Relaxed structures: La5YIn6

One point defect at a time was put into La5YIn6: In vacancy (next to 6 In, 7 La and 1 Y); La vacancy (site 1 of 3). The perfect cell has 24 atoms. Its lattice was held, and the atoms relaxed.

La5YIn6 (C2/m), relaxed in r2SCAN:
{"group": "C2/m", "cell": {"a": 9.59, "b": 16.67, "c": 5.548, "beta": 125.35}, "sites": [["In", "4i", 0.2261, 0.5, 0.2261], ["In", "8j", 0.2376, 0.3392, 0.7377], ["La", "2a", 0, 0, 0], ["La", "4g", 0, 0.3234, 0], ["La", "4h", 0, 0.1622, 0.5], ["Y", "2d", 0, 0.5, 0.5]]}

La5YIn6 (started in C2/m), relaxed in PBEsol (doubtful: it relaxed to a cell whose proportions differ from the given one's by over 8%):
{"group": "Immm", "cell": {"a": 5.455, "b": 7.723, "c": 16.394}, "sites": [["In", "4h", 0, 0.2273, 0.5], ["In", "8l", 0, 0.262, 0.1608], ["La", "2a", 0, 0, 0], ["La", "4i", 0, 0, 0.3236], ["La", "4j", 0, 0.5, 0.3375], ["Y", "2d", 0, 0.5, 0]]}

A neutral In vacancy (next to 6 In, 7 La and 1 Y) in La5YIn6 (C2/m), 24-atom cell, relaxed in r2SCAN:
23
Lattice="5.5478 7.822 0 -5.5478 7.822 0 -2.7739 -3.911 8.3351" pbc="T T T"
La -0.018 0.036 0.044
In 2.798 9.949 0.025
In -2.823 9.987 0.011
Y -0.009 3.861 0.122
In -2.784 5.687 0.103
In -5.496 5.737 2.661
In -0.057 5.812 2.704
La 2.806 7.797 2.695
La -2.835 7.905 2.696
In -0.008 9.927 2.665
La 2.689 3.924 2.915
La -2.669 3.781 2.953
La -5.53 7.801 5.36
La 0.009 7.874 5.42
In -2.751 5.935 5.542
La -5.546 3.895 5.637
La 0.019 3.915 5.582
In -2.83 9.727 5.619
In -2.69 1.791 5.681
In 2.784 5.995 5.691
In -0.016 1.764 8.292
La -2.775 3.919 8.31
Y -2.782 7.812 8.275

A neutral In vacancy (next to 6 In, 7 La and 1 Y) in La5YIn6 (C2/m), 24-atom cell, relaxed in PBEsol (doubtful: it relaxed to a cell whose proportions differ from the given one's by over 8%):
23
Lattice="5.4551 7.7228 0 -5.4551 7.7228 0 -2.7276 -3.8614 8.1972" pbc="T T T"
La -0.022 0.036 0.067
In -2.722 5.615 0.122
Y -0.006 3.779 0.167
In -5.385 5.62 2.619
La -2.826 7.84 2.648
In -0.017 9.799 2.618
In -0.089 5.782 2.657
La 2.778 7.695 2.655
La -2.606 3.69 2.913
La 2.626 3.885 2.866
La -5.437 7.731 5.229
La 0.013 7.78 5.331
In -2.707 5.865 5.427
La -5.45 3.846 5.547
La 0.023 3.858 5.462
In -2.761 9.618 5.546
In -2.66 1.755 5.634
In 2.746 5.922 5.618
In -0.026 1.74 8.139
Y -2.732 7.715 8.125
La -2.724 3.876 8.166
In 0.006 5.947 8.196
In -5.481 6.007 8.174

A neutral La vacancy (site 1 of 3) in La5YIn6 (C2/m), 24-atom cell, relaxed in r2SCAN (doubtful: the result may have an error that comes from the set-up or the analysis):
{"group": "C2/m", "cell": {"a": 9.59, "b": 16.67, "c": 9.59, "beta": 109.31}, "sites": [["In", "4i", 0.1, 0, 0.3167], ["In", "4i", 0.1696, 0.5, 0.8994], ["In", "8j", 0.1143, 0.1376, 0.8842], ["In", "8j", 0.1233, 0.335, 0.3811], ["La", "2d", 0, 0.5, 0.5], ["La", "4g", 0, 0.3346, 0], ["La", "4h", 0, 0.1549, 0.5], ["La", "8j", 0.2462, 0.3217, 0.7566], ["Y", "4i", 0.2293, 0.5, 0.2619]]}

A neutral La vacancy (site 1 of 3) in La5YIn6 (C2/m), 24-atom cell, relaxed in PBEsol (doubtful: it relaxed to a cell whose proportions differ from the given one's by over 8%):
{"group": "C2/m", "cell": {"a": 9.455, "b": 16.394, "c": 9.455, "beta": 109.53}, "sites": [["In", "4i", 0.1061, 0, 0.3169], ["In", "4i", 0.1714, 0.5, 0.8958], ["In", "8j", 0.1095, 0.1357, 0.8856], ["In", "8j", 0.1237, 0.3344, 0.3845], ["La", "2d", 0, 0.5, 0.5], ["La", "4g", 0, 0.3354, 0], ["La", "4h", 0, 0.154, 0.5], ["La", "8j", 0.2447, 0.3184, 0.7589], ["Y", "4i", 0.231, 0.5, 0.2617]]}
